Relaxed structures: ZnSe

One point defect at a time was put into ZnSe: Se vacancy; Zn interstitial; Cu interstitial. The perfect cell has 36 atoms. Its lattice was held, and the atoms relaxed.

A neutral Se vacancy in ZnSe (P63mc), 36-atom cell, relaxed in PBE (Quantum ESPRESSO):
{"group": "R3m", "cell": {"a": 12.137, "c": 19.933}, "sites": [["Se", "3a", 0, 0, 0.3524], ["Se", "3a", 0, 0, 0.6816], ["Se", "9b", 0.2165, 0.1083, 0.1801], ["Se", "9b", 0.2193, 0.4385, 0.5128], ["Se", "9b", 0.2216, 0.4433, 0.1824], ["Se", "18c", 0.0119, 0.3435, 0.682], ["Zn", "3a", 0, 0, 0.2292], ["Zn", "3a", 0, 0, 0.5563], ["Zn", "3a", 0, 0, 0.858], ["Zn", "9b", 0.1686, 0.0843, 0.0547], ["Zn", "9b", 0.2198, 0.4397, 0.3866], ["Zn", "9b", 0.2205, 0.441, 0.0564], ["Zn", "18c", 0.0051, 0.3375, 0.8912]]}

A neutral Zn interstitial in ZnSe (P63mc), 36-atom cell, relaxed in PBE (Quantum ESPRESSO):
{"group": "R3m", "cell": {"a": 12.137, "c": 19.933}, "sites": [["Se", "9b", 0.1068, 0.5534, 0.624], ["Se", "9b", 0.1104, 0.5552, 0.9584], ["Se", "9b", 0.1111, 0.2221, 0.6245], ["Se", "9b", 0.2181, 0.4361, 0.7943], ["Se", "9b", 0.2218, 0.4437, 0.4575], ["Se", "9b", 0.2219, 0.1109, 0.4577], ["Zn", "3a", 0, 0, 0.0607], ["Zn", "9b", 0.1076, 0.2151, 0.8345], ["Zn", "9b", 0.1096, 0.5548, 0.8341], ["Zn", "9b", 0.111, 0.222, 0.4999], ["Zn", "9b", 0.2199, 0.11, 0.3329], ["Zn", "9b", 0.2215, 0.1108, 0.6665], ["Zn", "9b", 0.2218, 0.4437, 0.6664]]}

A neutral Cu interstitial in ZnSe (P63mc), 36-atom cell, relaxed in PBE (Quantum ESPRESSO):
{"group": "R3m", "cell": {"a": 12.137, "c": 19.933}, "sites": [["Cu", "3a", 0, 0, 0.1393], ["Se", "9b", 0.1091, 0.5546, 0.9566], ["Se", "9b", 0.1104, 0.2208, 0.6221], ["Se", "9b", 0.1106, 0.2212, 0.9572], ["Se", "9b", 0.2178, 0.4356, 0.788], ["Se", "9b", 0.2188, 0.1094, 0.4544], ["Se", "9b", 0.2219, 0.4438, 0.4563], ["Zn", "9b", 0.0999, 0.5499, 0.8327], ["Zn", "9b", 0.1068, 0.2137, 0.8339], ["Zn", "9b", 0.1111, 0.2221, 0.4981], ["Zn", "9b", 0.2208, 0.1104, 0.6653], ["Zn", "9b", 0.2209, 0.4418, 0.6636], ["Zn", "9b", 0.2222, 0.4444, 0.9962]]}
